Relaxed structures: W2GeSn3

Shear strain was applied to W2GeSn3 between [010] and [001]. The strain is the decrease of the right angle between them, in hundredths of a radian. Indices refer to the conventional cell of the ordered crystal (Cm). On the tetragonal axes of the simpler crystal in which Sn and Ge aren't told apart, [001] is of the type <100> and [010] is of the type <100>. Only the atoms relaxed in the strained cells.

W2GeSn3 (Cm), +2.25% shear strain between [010] and [001], relaxed in r2SCAN (VASP):
6
Lattice="-1.7369 1.7368 -4.4588 1.7764 1.7764 -4.4588 -0.0795 -7.0653 -0.0005" pbc="T T T"
W 0.003 0.051 -8.876
W 0.037 3.449 -8.807
Sn -0.039 -3.632 -5.894
Sn -0.002 0.072 -5.925
Ge 0 -0.024 -3.16
Sn -0.04 -3.526 -3.01

W2GeSn3 (Cm), +2.25% shear strain between [010] and [001], relaxed in PBEsol (GPAW):
6
Lattice="-1.7227 1.7238 -4.4481 1.7619 1.763 -4.4481 -0.0789 -7.0119 -0.0003" pbc="T T T"
W 0.004 0.054 -8.858
W 0.036 3.419 -8.788
Sn -0.039 -3.602 -5.882
Sn -0.002 0.07 -5.913
Ge 0 -0.023 -3.141
Sn -0.04 -3.5 -3.004

W2GeSn3 (Cm), +4.5% shear strain between [010] and [001], relaxed in r2SCAN (VASP):
6
Lattice="-1.7171 1.7171 -4.4588 1.7962 1.7961 -4.4588 -0.159 -7.0653 -0.0005" pbc="T T T"
W 0.006 0.052 -8.876
W 0.074 3.448 -8.805
Sn -0.077 -3.632 -5.895
Sn -0.004 0.073 -5.926
Ge 0 -0.025 -3.161
Sn -0.08 -3.526 -3.009

W2GeSn3 (Cm), +4.5% shear strain between [010] and [001], relaxed in PBEsol (GPAW):
6
Lattice="-1.7031 1.7042 -4.4481 1.7815 1.7826 -4.4481 -0.1577 -7.0119 -0.0003" pbc="T T T"
W 0.008 0.055 -8.858
W 0.071 3.418 -8.786
Sn -0.077 -3.603 -5.882
Sn -0.004 0.071 -5.914
Ge 0 -0.023 -3.142
Sn -0.08 -3.5 -3.003

W2GeSn3 (Cm), +6.75% shear strain between [010] and [001], relaxed in r2SCAN (VASP):
6
Lattice="-1.6974 1.6973 -4.4588 1.816 1.8159 -4.4588 -0.2385 -7.0653 -0.0005" pbc="T T T"
W 0.01 0.054 -8.877
W 0.11 3.447 -8.802
Sn -0.115 -3.634 -5.895
Sn -0.006 0.074 -5.927
Ge 0 -0.025 -3.163
Sn -0.12 -3.526 -3.008

W2GeSn3 (Cm), +6.75% shear strain between [010] and [001], relaxed in PBEsol (GPAW):
6
Lattice="-1.6835 1.6846 -4.4481 1.8011 1.8022 -4.4481 -0.2366 -7.0119 -0.0003" pbc="T T T"
W 0.013 0.057 -8.86
W 0.106 3.416 -8.783
Sn -0.115 -3.604 -5.883
Sn -0.006 0.072 -5.916
Ge 0.001 -0.024 -3.143
Sn -0.12 -3.5 -3.001
